Relaxed structures: InGa2Al3Sb6

Biaxial strain was applied to InGa2Al3Sb6 in the (11-20) plane. Positive strain is tensile. The atoms and the rest of the lattice relaxed, so that the only stress is the imposed one.

InGa2Al3Sb6 (P3m1), relaxed in r2SCAN (our DFT code):
{"group": "P3m1", "cell": {"a": 4.402, "c": 21.571}, "sites": [["Al", "1b", "1/3", "2/3", 0.6665], ["Al", "1c", "2/3", "1/3", 0.3393], ["Al", "1c", "2/3", "1/3", 0.8311], ["Ga", "1a", 0, 0, 0.5025], ["Ga", "1a", 0, 0, 0.9947], ["In", "1b", "1/3", "2/3", 0.1654], ["Sb", "1a", 0, 0, 0.3793], ["Sb", "1a", 0, 0, 0.8713], ["Sb", "1b", "1/3", "2/3", 0.0345], ["Sb", "1b", "1/3", "2/3", 0.5426], ["Sb", "1c", "2/3", "1/3", 0.2159], ["Sb", "1c", "2/3", "1/3", 0.707]]}

InGa2Al3Sb6 (P3m1), relaxed in PBEsol (our DFT code):
{"group": "P3m1", "cell": {"a": 4.387, "c": 21.474}, "sites": [["Al", "1b", "1/3", "2/3", 0.6665], ["Al", "1c", "2/3", "1/3", 0.3392], ["Al", "1c", "2/3", "1/3", 0.8312], ["Ga", "1a", 0, 0, 0.5026], ["Ga", "1a", 0, 0, 0.9949], ["In", "1b", "1/3", "2/3", 0.1652], ["Sb", "1a", 0, 0, 0.3793], ["Sb", "1a", 0, 0, 0.8714], ["Sb", "1b", "1/3", "2/3", 0.0345], ["Sb", "1b", "1/3", "2/3", 0.5425], ["Sb", "1c", "2/3", "1/3", 0.2157], ["Sb", "1c", "2/3", "1/3", 0.7069]]}

InGa2Al3Sb6 (P3m1), relaxed in AM05 (VASP):
{"group": "P3m1", "cell": {"a": 4.401, "c": 21.545}, "sites": [["Al", "1b", "1/3", "2/3", 0.6665], ["Al", "1c", "2/3", "1/3", 0.339], ["Al", "1c", "2/3", "1/3", 0.8312], ["Ga", "1a", 0, 0, 0.5025], ["Ga", "1a", 0, 0, 0.995], ["In", "1b", "1/3", "2/3", 0.1654], ["Sb", "1a", 0, 0, 0.3792], ["Sb", "1a", 0, 0, 0.8716], ["Sb", "1b", "1/3", "2/3", 0.0347], ["Sb", "1b", "1/3", "2/3", 0.5424], ["Sb", "1c", "2/3", "1/3", 0.2154], ["Sb", "1c", "2/3", "1/3", 0.707]]}

InGa2Al3Sb6 (P3m1), relaxed in r2SCAN+SOC (our DFT code):
{"group": "P3m1", "cell": {"a": 4.402, "c": 21.571}, "sites": [["Al", "1b", "1/3", "2/3", 0.6665], ["Al", "1c", "2/3", "1/3", 0.3393], ["Al", "1c", "2/3", "1/3", 0.831], ["Ga", "1a", 0, 0, 0.5025], ["Ga", "1a", 0, 0, 0.9947], ["In", "1b", "1/3", "2/3", 0.1654], ["Sb", "1a", 0, 0, 0.3793], ["Sb", "1a", 0, 0, 0.8713], ["Sb", "1b", "1/3", "2/3", 0.0346], ["Sb", "1b", "1/3", "2/3", 0.5427], ["Sb", "1c", "2/3", "1/3", 0.2159], ["Sb", "1c", "2/3", "1/3", 0.7069]]}

InGa2Al3Sb6 (P3m1), relaxed in LDA (CP2K):
{"group": "P3m1", "cell": {"a": 4.348, "c": 21.284}, "sites": [["Al", "1b", "1/3", "2/3", 0.6665], ["Al", "1c", "2/3", "1/3", 0.3392], ["Al", "1c", "2/3", "1/3", 0.8311], ["Ga", "1a", 0, 0, 0.5026], ["Ga", "1a", 0, 0, 0.9949], ["In", "1b", "1/3", "2/3", 0.1653], ["Sb", "1a", 0, 0, 0.3792], ["Sb", "1a", 0, 0, 0.8713], ["Sb", "1b", "1/3", "2/3", 0.0346], ["Sb", "1b", "1/3", "2/3", 0.5426], ["Sb", "1c", "2/3", "1/3", 0.2157], ["Sb", "1c", "2/3", "1/3", 0.7069]]}

InGa2Al3Sb6 (P3m1), -2% biaxial strain in the (11-20) plane, relaxed in r2SCAN (our DFT code):
{"group": "Cm", "cell": {"a": 7.473, "b": 4.459, "c": 21.14, "beta": 90.0}, "sites": [["Al", "2a", 0.1641, 0.5, 0.3398], ["Al", "2a", 0.1654, 0.5, 0.8315], ["Al", "2a", 0.3318, 0, 0.667], ["Ga", "2a", 0.4983, 0.5, 0.503], ["Ga", "2a", 0.5, 0.5, 0.9951], ["In", "2a", 0.33, 0, 0.1657], ["Sb", "2a", 0.0009, 0, 0.3788], ["Sb", "2a", 0.0021, 0, 0.8708], ["Sb", "2a", 0.1679, 0.5, 0.2156], ["Sb", "2a", 0.1686, 0.5, 0.7065], ["Sb", "2a", 0.3346, 0, 0.5423], ["Sb", "2a", 0.3363, 0, 0.034]]}

InGa2Al3Sb6 (P3m1), -2% biaxial strain in the (11-20) plane, relaxed in PBEsol (our DFT code):
{"group": "Cm", "cell": {"a": 7.446, "b": 4.454, "c": 21.045, "beta": 90.0}, "sites": [["Al", "2a", 0.1637, 0.5, 0.34], ["Al", "2a", 0.1651, 0.5, 0.8316], ["Al", "2a", 0.3312, 0, 0.6671], ["Ga", "2a", 0.4973, 0.5, 0.5035], ["Ga", "2a", 0.4995, 0.5, 0.9953], ["In", "2a", 0.331, 0, 0.1653], ["Sb", "2a", 0.0011, 0, 0.3789], ["Sb", "2a", 0.0024, 0, 0.8708], ["Sb", "2a", 0.1686, 0.5, 0.7063], ["Sb", "2a", 0.1698, 0.5, 0.2154], ["Sb", "2a", 0.3341, 0, 0.5421], ["Sb", "2a", 0.3363, 0, 0.0337]]}

InGa2Al3Sb6 (P3m1), -2% biaxial strain in the (11-20) plane, relaxed in AM05 (VASP):
{"group": "Cm", "cell": {"a": 7.471, "b": 4.464, "c": 21.114, "beta": 90.0}, "sites": [["Al", "2a", 0.1641, 0.5, 0.3397], ["Al", "2a", 0.1651, 0.5, 0.8317], ["Al", "2a", 0.3314, 0, 0.667], ["Ga", "2a", 0.4978, 0.5, 0.5032], ["Ga", "2a", 0.4994, 0.5, 0.9955], ["In", "2a", 0.3308, 0, 0.1655], ["Sb", "2a", 0.0012, 0, 0.3788], ["Sb", "2a", 0.0022, 0, 0.8711], ["Sb", "2a", 0.1685, 0.5, 0.7064], ["Sb", "2a", 0.1691, 0.5, 0.2152], ["Sb", "2a", 0.3343, 0, 0.542], ["Sb", "2a", 0.3359, 0, 0.034]]}

InGa2Al3Sb6 (P3m1), -2% biaxial strain in the (11-20) plane, relaxed in r2SCAN+SOC (our DFT code):
{"group": "Cm", "cell": {"a": 7.472, "b": 4.459, "c": 21.139, "beta": 90.0}, "sites": [["Al", "2a", 0.1641, 0.5, 0.3398], ["Al", "2a", 0.1654, 0.5, 0.8315], ["Al", "2a", 0.3318, 0, 0.667], ["Ga", "2a", 0.4982, 0.5, 0.503], ["Ga", "2a", 0.5, 0.5, 0.9951], ["In", "2a", 0.33, 0, 0.1657], ["Sb", "2a", 0.001, 0, 0.3788], ["Sb", "2a", 0.0022, 0, 0.8708], ["Sb", "2a", 0.1679, 0.5, 0.2156], ["Sb", "2a", 0.1686, 0.5, 0.7065], ["Sb", "2a", 0.3346, 0, 0.5423], ["Sb", "2a", 0.3363, 0, 0.034]]}

InGa2Al3Sb6 (P3m1), -2% biaxial strain in the (11-20) plane, relaxed in HSE06 (our DFT code):
{"group": "Cm", "cell": {"a": 7.465, "b": 4.454, "c": 21.155, "beta": 90.0}, "sites": [["Al", "2a", 0.1641, 0.5, 0.3396], ["Al", "2a", 0.1653, 0.5, 0.8314], ["Al", "2a", 0.3319, 0, 0.667], ["Ga", "2a", 0.4984, 0.5, 0.503], ["Ga", "2a", 0.4997, 0.5, 0.9951], ["In", "2a", 0.3301, 0, 0.1658], ["Sb", "2a", 0.0009, 0, 0.3787], ["Sb", "2a", 0.002, 0, 0.8707], ["Sb", "2a", 0.1679, 0.5, 0.2155], ["Sb", "2a", 0.1687, 0.5, 0.7065], ["Sb", "2a", 0.3348, 0, 0.5424], ["Sb", "2a", 0.3361, 0, 0.0343]]}

InGa2Al3Sb6 (P3m1), -2% biaxial strain in the (11-20) plane, relaxed in LDA (CP2K):
{"group": "Cm", "cell": {"a": 7.38, "b": 4.408, "c": 20.859, "beta": 90.0}, "sites": [["Al", "2a", 0.1642, 0.5, 0.3399], ["Al", "2a", 0.1654, 0.5, 0.8315], ["Al", "2a", 0.3316, 0, 0.667], ["Ga", "2a", 0.4975, 0.5, 0.5032], ["Ga", "2a", 0.4997, 0.5, 0.9953], ["In", "2a", 0.3306, 0, 0.1656], ["Sb", "2a", 0.0011, 0, 0.3788], ["Sb", "2a", 0.0023, 0, 0.8707], ["Sb", "2a", 0.1686, 0.5, 0.7064], ["Sb", "2a", 0.1687, 0.5, 0.2155], ["Sb", "2a", 0.3341, 0, 0.5423], ["Sb", "2a", 0.3362, 0, 0.0339]]}

InGa2Al3Sb6 (P3m1), -1% biaxial strain in the (11-20) plane, relaxed in r2SCAN (our DFT code):
{"group": "Cm", "cell": {"a": 7.549, "b": 4.429, "c": 21.356, "beta": 90.0}, "sites": [["Al", "2a", 0.1655, 0.5, 0.3395], ["Al", "2a", 0.1661, 0.5, 0.8313], ["Al", "2a", 0.3326, 0, 0.6667], ["Ga", "2a", 0.4992, 0.5, 0.5028], ["Ga", "2a", 0.4999, 0.5, 0.9948], ["In", "2a", 0.3318, 0, 0.1655], ["Sb", "2a", 0.0004, 0, 0.3791], ["Sb", "2a", 0.001, 0, 0.871], ["Sb", "2a", 0.1673, 0.5, 0.2158], ["Sb", "2a", 0.1675, 0.5, 0.7067], ["Sb", "2a", 0.334, 0, 0.5425], ["Sb", "2a", 0.3346, 0, 0.0343]]}

InGa2Al3Sb6 (P3m1), -1% biaxial strain in the (11-20) plane, relaxed in PBEsol (our DFT code):
{"group": "Cm", "cell": {"a": 7.522, "b": 4.418, "c": 21.259, "beta": 90.0}, "sites": [["Al", "2a", 0.1654, 0.5, 0.3396], ["Al", "2a", 0.1659, 0.5, 0.8314], ["Al", "2a", 0.3322, 0, 0.6668], ["Ga", "2a", 0.4987, 0.5, 0.503], ["Ga", "2a", 0.4996, 0.5, 0.9951], ["In", "2a", 0.3325, 0, 0.1653], ["Sb", "2a", 0.0006, 0, 0.3791], ["Sb", "2a", 0.0011, 0, 0.8711], ["Sb", "2a", 0.1674, 0.5, 0.7066], ["Sb", "2a", 0.1684, 0.5, 0.2156], ["Sb", "2a", 0.3336, 0, 0.5423], ["Sb", "2a", 0.3346, 0, 0.0342]]}

InGa2Al3Sb6 (P3m1), -1% biaxial strain in the (11-20) plane, relaxed in AM05 (VASP):
{"group": "Cm", "cell": {"a": 7.547, "b": 4.431, "c": 21.33, "beta": 90.0}, "sites": [["Al", "2a", 0.1655, 0.5, 0.3393], ["Al", "2a", 0.166, 0.5, 0.8314], ["Al", "2a", 0.3324, 0, 0.6667], ["Ga", "2a", 0.499, 0.5, 0.5028], ["Ga", "2a", 0.4997, 0.5, 0.9952], ["In", "2a", 0.3323, 0, 0.1655], ["Sb", "2a", 0.0006, 0, 0.379], ["Sb", "2a", 0.001, 0, 0.8713], ["Sb", "2a", 0.1675, 0.5, 0.7067], ["Sb", "2a", 0.168, 0.5, 0.2153], ["Sb", "2a", 0.3338, 0, 0.5422], ["Sb", "2a", 0.3345, 0, 0.0344]]}

InGa2Al3Sb6 (P3m1), -1% biaxial strain in the (11-20) plane, relaxed in r2SCAN+SOC (our DFT code):
{"group": "Cm", "cell": {"a": 7.548, "b": 4.429, "c": 21.355, "beta": 90.0}, "sites": [["Al", "2a", 0.1655, 0.5, 0.3395], ["Al", "2a", 0.1661, 0.5, 0.8313], ["Al", "2a", 0.3326, 0, 0.6667], ["Ga", "2a", 0.4992, 0.5, 0.5028], ["Ga", "2a", 0.4999, 0.5, 0.9949], ["In", "2a", 0.3318, 0, 0.1655], ["Sb", "2a", 0.0005, 0, 0.3791], ["Sb", "2a", 0.001, 0, 0.871], ["Sb", "2a", 0.1673, 0.5, 0.2157], ["Sb", "2a", 0.1676, 0.5, 0.7067], ["Sb", "2a", 0.3339, 0, 0.5425], ["Sb", "2a", 0.3346, 0, 0.0343]]}

InGa2Al3Sb6 (P3m1), -1% biaxial strain in the (11-20) plane, relaxed in HSE06 (our DFT code):
{"group": "Cm", "cell": {"a": 7.541, "b": 4.425, "c": 21.371, "beta": 90.0}, "sites": [["Al", "2a", 0.1655, 0.5, 0.3393], ["Al", "2a", 0.166, 0.5, 0.8311], ["Al", "2a", 0.3327, 0, 0.6668], ["Ga", "2a", 0.4993, 0.5, 0.5028], ["Ga", "2a", 0.4998, 0.5, 0.9949], ["In", "2a", 0.3318, 0, 0.1656], ["Sb", "2a", 0.0005, 0, 0.3789], ["Sb", "2a", 0.0009, 0, 0.871], ["Sb", "2a", 0.1673, 0.5, 0.2156], ["Sb", "2a", 0.1676, 0.5, 0.7068], ["Sb", "2a", 0.3341, 0, 0.5426], ["Sb", "2a", 0.3346, 0, 0.0346]]}

InGa2Al3Sb6 (P3m1), -1% biaxial strain in the (11-20) plane, relaxed in LDA (CP2K):
{"group": "Cm", "cell": {"a": 7.455, "b": 4.376, "c": 21.071, "beta": 90.0}, "sites": [["Al", "2a", 0.1655, 0.5, 0.3395], ["Al", "2a", 0.1661, 0.5, 0.8313], ["Al", "2a", 0.3325, 0, 0.6667], ["Ga", "2a", 0.4989, 0.5, 0.5029], ["Ga", "2a", 0.4998, 0.5, 0.9951], ["In", "2a", 0.3321, 0, 0.1654], ["Sb", "2a", 0.0005, 0, 0.379], ["Sb", "2a", 0.001, 0, 0.8711], ["Sb", "2a", 0.1675, 0.5, 0.7067], ["Sb", "2a", 0.1677, 0.5, 0.2156], ["Sb", "2a", 0.3337, 0, 0.5424], ["Sb", "2a", 0.3346, 0, 0.0343]]}

InGa2Al3Sb6 (P3m1), +1% biaxial strain in the (11-20) plane, relaxed in r2SCAN (our DFT code):
{"group": "Cm", "cell": {"a": 7.701, "b": 4.378, "c": 21.787, "beta": 90.0}, "sites": [["Al", "2a", 0.166, 0.5, 0.3337], ["Al", "2a", 0.3324, 0, 0.661], ["Al", "2a", 0.3328, 0, 0.1691], ["Ga", "2a", 0.4994, 0.5, 0.4977], ["Ga", "2a", 0.4998, 0.5, 0.0055], ["In", "2a", 0.1654, 0.5, 0.8347], ["Sb", "2a", 0.0005, 0, 0.6206], ["Sb", "2a", 0.0009, 0, 0.1285], ["Sb", "2a", 0.1672, 0.5, 0.4572], ["Sb", "2a", 0.1677, 0.5, 0.9652], ["Sb", "2a", 0.334, 0, 0.784], ["Sb", "2a", 0.3341, 0, 0.2928]]}

InGa2Al3Sb6 (P3m1), +1% biaxial strain in the (11-20) plane, relaxed in PBEsol (our DFT code):
{"group": "Cm", "cell": {"a": 7.674, "b": 4.359, "c": 21.689, "beta": 90.0}, "sites": [["Al", "2a", 0.1659, 0.5, 0.3337], ["Al", "2a", 0.3318, 0, 0.6608], ["Al", "2a", 0.3327, 0, 0.1691], ["Ga", "2a", 0.4991, 0.5, 0.4972], ["Ga", "2a", 0.4998, 0.5, 0.0053], ["In", "2a", 0.1651, 0.5, 0.8354], ["Sb", "2a", 0.0001, 0, 0.6203], ["Sb", "2a", 0.001, 0, 0.1284], ["Sb", "2a", 0.1672, 0.5, 0.4573], ["Sb", "2a", 0.1682, 0.5, 0.9655], ["Sb", "2a", 0.3342, 0, 0.2929], ["Sb", "2a", 0.3348, 0, 0.784]]}

InGa2Al3Sb6 (P3m1), +1% biaxial strain in the (11-20) plane, relaxed in AM05 (VASP):
{"group": "Cm", "cell": {"a": 7.7, "b": 4.375, "c": 21.761, "beta": 90.0}, "sites": [["Al", "2a", 0.1659, 0.5, 0.3338], ["Al", "2a", 0.332, 0, 0.661], ["Al", "2a", 0.3328, 0, 0.169], ["Ga", "2a", 0.4989, 0.5, 0.4973], ["Ga", "2a", 0.4998, 0.5, 0.0051], ["In", "2a", 0.1654, 0.5, 0.8353], ["Sb", "2a", 0.0002, 0, 0.6204], ["Sb", "2a", 0.001, 0, 0.1282], ["Sb", "2a", 0.167, 0.5, 0.4574], ["Sb", "2a", 0.168, 0.5, 0.9654], ["Sb", "2a", 0.3341, 0, 0.2929], ["Sb", "2a", 0.3349, 0, 0.7843]]}

InGa2Al3Sb6 (P3m1), +1% biaxial strain in the (11-20) plane, relaxed in r2SCAN+SOC (our DFT code):
{"group": "Cm", "cell": {"a": 7.7, "b": 4.377, "c": 21.786, "beta": 90.0}, "sites": [["Al", "2a", 0.166, 0.5, 0.3337], ["Al", "2a", 0.3324, 0, 0.661], ["Al", "2a", 0.3328, 0, 0.1691], ["Ga", "2a", 0.4993, 0.5, 0.4977], ["Ga", "2a", 0.4998, 0.5, 0.0055], ["In", "2a", 0.1654, 0.5, 0.8347], ["Sb", "2a", 0.0005, 0, 0.6206], ["Sb", "2a", 0.0009, 0, 0.1285], ["Sb", "2a", 0.1672, 0.5, 0.4572], ["Sb", "2a", 0.1676, 0.5, 0.9652], ["Sb", "2a", 0.334, 0, 0.784], ["Sb", "2a", 0.3341, 0, 0.2929]]}

InGa2Al3Sb6 (P3m1), +1% biaxial strain in the (11-20) plane, relaxed in HSE06 (our DFT code):
{"group": "Cm", "cell": {"a": 7.693, "b": 4.374, "c": 21.803, "beta": 90.0}, "sites": [["Al", "2a", 0.1661, 0.5, 0.3337], ["Al", "2a", 0.3325, 0, 0.6612], ["Al", "2a", 0.3328, 0, 0.1692], ["Ga", "2a", 0.4994, 0.5, 0.4977], ["Ga", "2a", 0.4997, 0.5, 0.0054], ["In", "2a", 0.1653, 0.5, 0.8346], ["Sb", "2a", 0.0005, 0, 0.6207], ["Sb", "2a", 0.0008, 0, 0.1285], ["Sb", "2a", 0.1673, 0.5, 0.4571], ["Sb", "2a", 0.1676, 0.5, 0.965], ["Sb", "2a", 0.3339, 0, 0.7841], ["Sb", "2a", 0.3341, 0, 0.2928]]}

InGa2Al3Sb6 (P3m1), +1% biaxial strain in the (11-20) plane, relaxed in LDA (CP2K):
{"group": "Cm", "cell": {"a": 7.606, "b": 4.322, "c": 21.497, "beta": 90.0}, "sites": [["Al", "2a", 0.166, 0.5, 0.3337], ["Al", "2a", 0.3323, 0, 0.6609], ["Al", "2a", 0.3328, 0, 0.1691], ["Ga", "2a", 0.4991, 0.5, 0.4975], ["Ga", "2a", 0.4998, 0.5, 0.0053], ["In", "2a", 0.1654, 0.5, 0.835], ["Sb", "2a", 0.0004, 0, 0.6205], ["Sb", "2a", 0.0009, 0, 0.1284], ["Sb", "2a", 0.1671, 0.5, 0.4572], ["Sb", "2a", 0.1678, 0.5, 0.9653], ["Sb", "2a", 0.3341, 0, 0.2929], ["Sb", "2a", 0.3344, 0, 0.7841]]}

InGa2Al3Sb6 (P3m1), +2% biaxial strain in the (11-20) plane, relaxed in r2SCAN (our DFT code):
{"group": "Cm", "cell": {"a": 7.778, "b": 4.355, "c": 22.003, "beta": 90.0}, "sites": [["Al", "2a", 0.1654, 0.5, 0.3339], ["Al", "2a", 0.3317, 0, 0.6612], ["Al", "2a", 0.3324, 0, 0.1693], ["Ga", "2a", 0.4989, 0.5, 0.4979], ["Ga", "2a", 0.4996, 0.5, 0.0057], ["In", "2a", 0.1643, 0.5, 0.8347], ["Sb", "2a", 0.0009, 0, 0.6204], ["Sb", "2a", 0.0016, 0, 0.1284], ["Sb", "2a", 0.1677, 0.5, 0.457], ["Sb", "2a", 0.1683, 0.5, 0.965], ["Sb", "2a", 0.3346, 0, 0.7839], ["Sb", "2a", 0.3347, 0, 0.2927]]}

InGa2Al3Sb6 (P3m1), +2% biaxial strain in the (11-20) plane, relaxed in PBEsol (our DFT code):
{"group": "Cm", "cell": {"a": 7.75, "b": 4.335, "c": 21.903, "beta": 90.0}, "sites": [["Al", "2a", 0.1653, 0.5, 0.3339], ["Al", "2a", 0.331, 0, 0.661], ["Al", "2a", 0.3322, 0, 0.1693], ["Ga", "2a", 0.4985, 0.5, 0.4974], ["Ga", "2a", 0.4994, 0.5, 0.0055], ["In", "2a", 0.1639, 0.5, 0.8356], ["Sb", "2a", 0.0007, 0, 0.6201], ["Sb", "2a", 0.0017, 0, 0.1282], ["Sb", "2a", 0.1679, 0.5, 0.4571], ["Sb", "2a", 0.1689, 0.5, 0.9653], ["Sb", "2a", 0.3349, 0, 0.2927], ["Sb", "2a", 0.3355, 0, 0.7839]]}

InGa2Al3Sb6 (P3m1), +2% biaxial strain in the (11-20) plane, relaxed in AM05 (VASP):
{"group": "Cm", "cell": {"a": 7.776, "b": 4.352, "c": 21.976, "beta": 90.0}, "sites": [["Al", "2a", 0.1652, 0.5, 0.3339], ["Al", "2a", 0.3312, 0, 0.6611], ["Al", "2a", 0.3321, 0, 0.1692], ["Ga", "2a", 0.4985, 0.5, 0.4974], ["Ga", "2a", 0.4993, 0.5, 0.0054], ["In", "2a", 0.1644, 0.5, 0.8354], ["Sb", "2a", 0.0007, 0, 0.6202], ["Sb", "2a", 0.0016, 0, 0.1281], ["Sb", "2a", 0.1676, 0.5, 0.4572], ["Sb", "2a", 0.1687, 0.5, 0.9652], ["Sb", "2a", 0.3347, 0, 0.2927], ["Sb", "2a", 0.3358, 0, 0.7841]]}

InGa2Al3Sb6 (P3m1), +2% biaxial strain in the (11-20) plane, relaxed in r2SCAN+SOC (our DFT code):
{"group": "Cm", "cell": {"a": 7.777, "b": 4.355, "c": 22.002, "beta": 90.0}, "sites": [["Al", "2a", 0.1653, 0.5, 0.3339], ["Al", "2a", 0.3317, 0, 0.6611], ["Al", "2a", 0.3324, 0, 0.1693], ["Ga", "2a", 0.4987, 0.5, 0.4978], ["Ga", "2a", 0.4996, 0.5, 0.0057], ["In", "2a", 0.1645, 0.5, 0.8348], ["Sb", "2a", 0.0009, 0, 0.6204], ["Sb", "2a", 0.0016, 0, 0.1284], ["Sb", "2a", 0.1675, 0.5, 0.457], ["Sb", "2a", 0.1683, 0.5, 0.965], ["Sb", "2a", 0.3346, 0, 0.2927], ["Sb", "2a", 0.3349, 0, 0.7838]]}

InGa2Al3Sb6 (P3m1), +2% biaxial strain in the (11-20) plane, relaxed in HSE06 (our DFT code):
{"group": "Cm", "cell": {"a": 7.77, "b": 4.352, "c": 22.018, "beta": 90.0}, "sites": [["Al", "2a", 0.1655, 0.5, 0.3338], ["Al", "2a", 0.3317, 0, 0.6614], ["Al", "2a", 0.3323, 0, 0.1694], ["Ga", "2a", 0.499, 0.5, 0.4979], ["Ga", "2a", 0.4994, 0.5, 0.0056], ["In", "2a", 0.1642, 0.5, 0.8346], ["Sb", "2a", 0.001, 0, 0.6206], ["Sb", "2a", 0.0015, 0, 0.1284], ["Sb", "2a", 0.1679, 0.5, 0.457], ["Sb", "2a", 0.1683, 0.5, 0.9648], ["Sb", "2a", 0.3345, 0, 0.784], ["Sb", "2a", 0.3348, 0, 0.2926]]}

InGa2Al3Sb6 (P3m1), +2% biaxial strain in the (11-20) plane, relaxed in LDA (CP2K):
{"group": "Cm", "cell": {"a": 7.681, "b": 4.298, "c": 21.71, "beta": 90.0}, "sites": [["Al", "2a", 0.1655, 0.5, 0.3339], ["Al", "2a", 0.3313, 0, 0.6609], ["Al", "2a", 0.3324, 0, 0.1693], ["Ga", "2a", 0.4984, 0.5, 0.4974], ["Ga", "2a", 0.4994, 0.5, 0.0055], ["In", "2a", 0.1639, 0.5, 0.8356], ["Sb", "2a", 0.0007, 0, 0.6202], ["Sb", "2a", 0.0017, 0, 0.1283], ["Sb", "2a", 0.1677, 0.5, 0.4571], ["Sb", "2a", 0.1688, 0.5, 0.9653], ["Sb", "2a", 0.3349, 0, 0.2927], ["Sb", "2a", 0.3355, 0, 0.7839]]}

InGa2Al3Sb6 (P3m1), +2% biaxial strain in the (11-20) plane, other dimensions held, relaxed in r2SCAN (our DFT code):
{"group": "Cm", "cell": {"a": 7.778, "b": 4.402, "c": 22.003, "beta": 90.0}, "sites": [["Al", "2a", 0.1658, 0.5, 0.3338], ["Al", "2a", 0.3323, 0, 0.6611], ["Al", "2a", 0.3327, 0, 0.1692], ["Ga", "2a", 0.4993, 0.5, 0.4978], ["Ga", "2a", 0.4998, 0.5, 0.0056], ["In", "2a", 0.1652, 0.5, 0.8345], ["Sb", "2a", 0.0006, 0, 0.6206], ["Sb", "2a", 0.001, 0, 0.1285], ["Sb", "2a", 0.1673, 0.5, 0.4571], ["Sb", "2a", 0.1677, 0.5, 0.9651], ["Sb", "2a", 0.3341, 0, 0.2928], ["Sb", "2a", 0.3342, 0, 0.784]]}

InGa2Al3Sb6 (P3m1), +2% biaxial strain in the (11-20) plane, other dimensions held, relaxed in PBEsol (our DFT code):
{"group": "Cm", "cell": {"a": 7.75, "b": 4.387, "c": 21.903, "beta": 90.0}, "sites": [["Al", "2a", 0.1658, 0.5, 0.3338], ["Al", "2a", 0.3318, 0, 0.6609], ["Al", "2a", 0.3326, 0, 0.1692], ["Ga", "2a", 0.4991, 0.5, 0.4973], ["Ga", "2a", 0.4997, 0.5, 0.0054], ["In", "2a", 0.1648, 0.5, 0.8353], ["Sb", "2a", 0.0004, 0, 0.6203], ["Sb", "2a", 0.0011, 0, 0.1284], ["Sb", "2a", 0.1674, 0.5, 0.4573], ["Sb", "2a", 0.1682, 0.5, 0.9654], ["Sb", "2a", 0.3343, 0, 0.2929], ["Sb", "2a", 0.335, 0, 0.7841]]}

InGa2Al3Sb6 (P3m1), +2% biaxial strain in the (11-20) plane, other dimensions held, relaxed in AM05 (VASP):
{"group": "Cm", "cell": {"a": 7.776, "b": 4.401, "c": 21.976, "beta": 90.0}, "sites": [["Al", "2a", 0.1657, 0.5, 0.3338], ["Al", "2a", 0.332, 0, 0.6611], ["Al", "2a", 0.3326, 0, 0.1691], ["Ga", "2a", 0.499, 0.5, 0.4973], ["Ga", "2a", 0.4995, 0.5, 0.0052], ["In", "2a", 0.1652, 0.5, 0.8352], ["Sb", "2a", 0.0004, 0, 0.6203], ["Sb", "2a", 0.001, 0, 0.1282], ["Sb", "2a", 0.1672, 0.5, 0.4573], ["Sb", "2a", 0.168, 0.5, 0.9652], ["Sb", "2a", 0.3341, 0, 0.2928], ["Sb", "2a", 0.3353, 0, 0.7843]]}

InGa2Al3Sb6 (P3m1), +2% biaxial strain in the (11-20) plane, other dimensions held, relaxed in r2SCAN+SOC (our DFT code):
{"group": "Cm", "cell": {"a": 7.777, "b": 4.402, "c": 22.002, "beta": 90.0}, "sites": [["Al", "2a", 0.1656, 0.5, 0.3338], ["Al", "2a", 0.3323, 0, 0.6611], ["Al", "2a", 0.3327, 0, 0.1692], ["Ga", "2a", 0.4991, 0.5, 0.4977], ["Ga", "2a", 0.4998, 0.5, 0.0056], ["In", "2a", 0.1656, 0.5, 0.8346], ["Sb", "2a", 0.0006, 0, 0.6205], ["Sb", "2a", 0.001, 0, 0.1285], ["Sb", "2a", 0.1671, 0.5, 0.4571], ["Sb", "2a", 0.1678, 0.5, 0.9651], ["Sb", "2a", 0.334, 0, 0.2928], ["Sb", "2a", 0.3346, 0, 0.784]]}

InGa2Al3Sb6 (P3m1), +2% biaxial strain in the (11-20) plane, other dimensions held, relaxed in HSE06 (our DFT code):
{"group": "Cm", "cell": {"a": 7.77, "b": 4.398, "c": 22.018, "beta": 90.0}, "sites": [["Al", "2a", 0.166, 0.5, 0.3337], ["Al", "2a", 0.3323, 0, 0.6613], ["Al", "2a", 0.3326, 0, 0.1693], ["Ga", "2a", 0.4994, 0.5, 0.4978], ["Ga", "2a", 0.4996, 0.5, 0.0055], ["In", "2a", 0.1651, 0.5, 0.8344], ["Sb", "2a", 0.0006, 0, 0.6207], ["Sb", "2a", 0.0009, 0, 0.1285], ["Sb", "2a", 0.1675, 0.5, 0.457], ["Sb", "2a", 0.1677, 0.5, 0.9648], ["Sb", "2a", 0.3341, 0, 0.7842], ["Sb", "2a", 0.3342, 0, 0.2928]]}

InGa2Al3Sb6 (P3m1), +2% biaxial strain in the (11-20) plane, other dimensions held, relaxed in LDA (CP2K):
{"group": "Cm", "cell": {"a": 7.681, "b": 4.348, "c": 21.71, "beta": 90.0}, "sites": [["Al", "2a", 0.1659, 0.5, 0.3338], ["Al", "2a", 0.332, 0, 0.6609], ["Al", "2a", 0.3327, 0, 0.1691], ["Ga", "2a", 0.4989, 0.5, 0.4973], ["Ga", "2a", 0.4996, 0.5, 0.0053], ["In", "2a", 0.1648, 0.5, 0.8353], ["Sb", "2a", 0.0004, 0, 0.6203], ["Sb", "2a", 0.0011, 0, 0.1284], ["Sb", "2a", 0.1672, 0.5, 0.4572], ["Sb", "2a", 0.1681, 0.5, 0.9654], ["Sb", "2a", 0.3343, 0, 0.2929], ["Sb", "2a", 0.335, 0, 0.7841]]}
